Relaxed structures: NbP2

In NbP2, every Nb atom was replaced by V, Mo or Ta. Each began in the structure of NbP2, and the atoms and the lattice relaxed within its symmetry.

NbP2 (C2/m), relaxed in r2SCAN+SOC (our DFT code):
{"group": "C2/m", "cell": {"a": 8.872, "b": 3.292, "c": 7.56, "beta": 119.04}, "sites": [["Nb", "4i", 0.1598, 0, 0.2007], ["P", "4i", 0.0971, 0.5, 0.9014], ["P", "4i", 0.1333, 0, 0.5264]]}

VP2 (C2/m), relaxed in LDA (SIESTA):
{"group": "C2/m", "cell": {"a": 8.361, "b": 3.053, "c": 7.075, "beta": 119.18}, "sites": [["P", "4i", 0.1007, 0.5, 0.8993], ["P", "4i", 0.1431, 0, 0.5303], ["V", "4i", 0.1559, 0, 0.1975]]}

MoP2 (C2/m), relaxed in MS0 (VASP):
{"group": "C2/m", "cell": {"a": 8.491, "b": 3.155, "c": 7.472, "beta": 119.37}, "sites": [["Mo", "4i", 0.1592, 0, 0.2071], ["P", "4i", 0.1004, 0.5, 0.902], ["P", "4i", 0.1363, 0, 0.5239]]}

MoP2 (C2/m), relaxed in LDA (SIESTA):
{"group": "C2/m", "cell": {"a": 8.427, "b": 3.124, "c": 7.419, "beta": 119.18}, "sites": [["Mo", "4i", 0.1575, 0, 0.2057], ["P", "4i", 0.1024, 0.5, 0.9012], ["P", "4i", 0.1398, 0, 0.5257]]}

TaP2 (C2/m), relaxed in r2SCAN (our DFT code):
{"group": "C2/m", "cell": {"a": 8.862, "b": 3.292, "c": 7.52, "beta": 119.31}, "sites": [["P", "4i", 0.0962, 0.5, 0.8999], ["P", "4i", 0.133, 0, 0.5256], ["Ta", "4i", 0.1602, 0, 0.2004]]}

TaP2 (C2/m), relaxed in r2SCAN+SOC (our DFT code):
{"group": "C2/m", "cell": {"a": 8.858, "b": 3.291, "c": 7.518, "beta": 119.32}, "sites": [["P", "4i", 0.0963, 0.5, 0.9], ["P", "4i", 0.1331, 0, 0.5257], ["Ta", "4i", 0.1601, 0, 0.2004]]}

TaP2 (C2/m), relaxed in HSE06 (our DFT code):
{"group": "C2/m", "cell": {"a": 8.838, "b": 3.266, "c": 7.492, "beta": 119.27}, "sites": [["P", "4i", 0.096, 0.5, 0.8985], ["P", "4i", 0.1327, 0, 0.5249], ["Ta", "4i", 0.16, 0, 0.2001]]}

MoP2 (C2/m), held on the lattice of NbP2, relaxed in r2SCAN+SOC (our DFT code):
{"group": "C2/m", "cell": {"a": 8.872, "b": 3.293, "c": 7.56, "beta": 119.06}, "sites": [["Mo", "4i", 0.1574, 0, 0.2059], ["P", "4i", 0.0978, 0.5, 0.9054], ["P", "4i", 0.1394, 0, 0.5278]]}

MoP2 (C2/m), held on the lattice of NbP2, relaxed in HSE06 (our DFT code):
{"group": "C2/m", "cell": {"a": 8.834, "b": 3.259, "c": 7.503, "beta": 119.08}, "sites": [["Mo", "4i", 0.1585, 0, 0.2066], ["P", "4i", 0.0973, 0.5, 0.9032], ["P", "4i", 0.1383, 0, 0.5266]]}
